Relaxed structures: Ta2NbAl9

Films of Ta2NbAl9 with (100) faces were cut to different thicknesses. Each has the bulk's composition, and bare surfaces. Indices refer to the conventional cell of the ordered crystal (C2/m). On the tetragonal axes of the simpler crystal in which Nb and Ta aren't told apart, (100) is of the type {112}. The in-plane lattice was held at the bulk's, and all atoms relaxed.

Ta2NbAl9 (C2/m), relaxed in LDA (GPAW):
{"group": "C2/m", "cell": {"a": 13.675, "b": 5.369, "c": 5.013, "beta": 95.87}, "sites": [["Al", "2a", 0, 0, 0], ["Al", "4h", 0, 0.2497, 0.5], ["Al", "4i", 0.1664, 0.5, 0.3334], ["Al", "8j", 0.1668, 0.2498, 0.8329], ["Nb", "2b", 0, 0.5, 0], ["Ta", "4i", 0.1665, 0, 0.3327]]}

The (100) surface of Ta2NbAl9 (C2/m), 6.8 Å film, relaxed in LDA (GPAW):
12
Lattice="5.3691 0 0 0 5.0131 0 0 0 17.5386" pbc="T T F"
Al 0 2.871 6.275
Al 1.386 0.354 6.487
Al 3.983 0.354 6.487
Ta 2.685 2.914 6.568
Al 1.345 1.807 8.769
Al 4.024 1.807 8.769
Nb 0 4.314 8.769
Al 2.685 4.314 8.769
Ta 2.685 0.701 10.971
Al 1.386 3.26 11.051
Al 3.983 3.26 11.051
Al 0 0.743 11.264

The (100) surface of Ta2NbAl9 (C2/m), 13.6 Å film, relaxed in LDA (GPAW):
24
Lattice="5.3691 0 0 0 5.0131 0 0 0 24.3402" pbc="T T F"
Al 0 2.888 6.256
Al 1.39 0.363 6.467
Al 3.979 0.363 6.467
Ta 2.685 2.925 6.594
Al 1.339 1.841 8.739
Al 4.03 1.841 8.739
Nb 0 4.335 8.745
Al 2.685 4.371 8.776
Al 0 0.749 11.002
Al 1.343 3.249 11.036
Al 4.026 3.249 11.036
Ta 2.685 0.748 11.057
Ta 0 2.167 13.283
Al 2.685 2.166 13.338
Al 1.341 4.679 13.305
Al 4.028 4.679 13.305
Al 1.345 1.073 15.601
Al 4.024 1.073 15.601
Al 0 3.557 15.564
Nb 2.685 3.592 15.595
Ta 0 5.003 17.746
Al 1.295 2.551 17.873
Al 4.075 2.551 17.873
Al 2.685 0.026 18.084

The (100) surface of Ta2NbAl9 (C2/m), 20.4 Å film, relaxed in LDA (GPAW):
36
Lattice="5.3691 0 0 0 5.0131 0 0 0 31.1418" pbc="T T F"
Al 0 2.9 6.254
Al 1.389 0.369 6.463
Al 3.98 0.369 6.463
Ta 2.685 2.932 6.592
Al 1.339 1.848 8.734
Al 4.03 1.848 8.734
Nb 0 4.343 8.751
Al 2.685 4.386 8.766
Al 0 0.771 11.003
Al 1.344 3.26 11.025
Al 4.025 3.26 11.025
Ta 2.685 0.754 11.053
Ta 0 2.183 13.305
Al 2.685 2.192 13.308
Al 1.341 4.694 13.293
Al 4.028 4.694 13.293
Al 1.341 1.108 15.571
Al 4.028 1.108 15.571
Al 0 3.614 15.571
Nb 2.685 3.614 15.571
Ta 0 0.032 17.837
Al 2.685 0.023 17.834
Al 1.341 2.534 17.849
Al 4.028 2.534 17.849
Al 0 1.444 20.139
Ta 2.685 1.461 20.089
Al 1.344 3.969 20.116
Al 4.025 3.969 20.116
Al 1.339 0.367 22.408
Al 4.03 0.367 22.408
Al 2.685 2.843 22.375
Nb 0 2.885 22.391
Ta 2.685 4.296 24.55
Al 1.389 1.846 24.679
Al 3.98 1.846 24.679
Al 0 4.328 24.888
